Computed properties of SnGeSi4O12 (C222)

SnGeSi4O12 was built from GeSi2O6 (C222; itself made from SiO2 by substitution) by replacing 50% of the Ge by Sn in an ordered pattern. Its cell repeats the parent's along one axis only, so it is a superlattice, whose gap and energy can be far from those of a well-mixed alloy.

Method
Structure relaxed by PBEsol in the program VASP. Also run on that structure: the hybrid PBE0 (our DFT code). Relaxed separately: the machine-learned potential SevenNet-0.

Computing times, on virtual CPUs of a shared Intel Xeon (Granite Rapids) server
Method | k-points | One run
PBEsol (VASP) | 5×5×2 | not given
r2SCAN (our DFT code) | 5×5×2 | 57 s on 1 CPU
PBE0 (our DFT code) | 3×3×1 | 1.8 min on 1 CPU
SevenNet-0 | n/a | under 1 s on 1 CPU
One run is the wall time to compute the 18-atom cell from scratch, at fixed geometry with those k-points, plus any analysis of its bands, orbitals and charges, which differs between methods.

A machine-learned potential finds that this structure, once disturbed, distorts and gains at least 12 meV per atom.

Structure
The crystal is orthorhombic, C222 (No. 21), with a = 5.181 Å, b = 9.229 Å, c = 11.615 Å. Its sites are O 8l (0.000, 0.224, 0.7401), 8l (0.291, 0.106, 0.5813), 8l (0.272, 0.107, 0.0994); Si 4k (1/4, 1/4, 0.6596), 4k (1/4, 1/4, 0.1796); Sn 2b (0, 1/2, 0); Ge 2c (0, 1/2, 1/2). Si has 4 O at 1.61 to 1.62 Å; Sn has 4 O at 1.92 Å; Ge has 4 O at 1.74 Å.

Properties
Band gap (eV): PBEsol gives 3.60, PBE0 gives 6.25
Formation energy (eV/atom): PBEsol gives −2.399, SevenNet-0 gives −2.368
Volume per atom (Å³): PBEsol gives 15.43, SevenNet-0 gives 15.69
Harmonic-mean electron mass (m_e): PBEsol gives 0.794

In PBEsol the gap is nearly direct in this ordered cell; the valence edge is mainly O p. Local-orbital WC in the program GPAW disagrees on the harmonic-mean electron mass, giving 1.955 m_e.

Stability
At 0 K, PBEsol in our DFT code finds it unstable, with imaginary vibration at the zone centre (down to 89i cm⁻¹).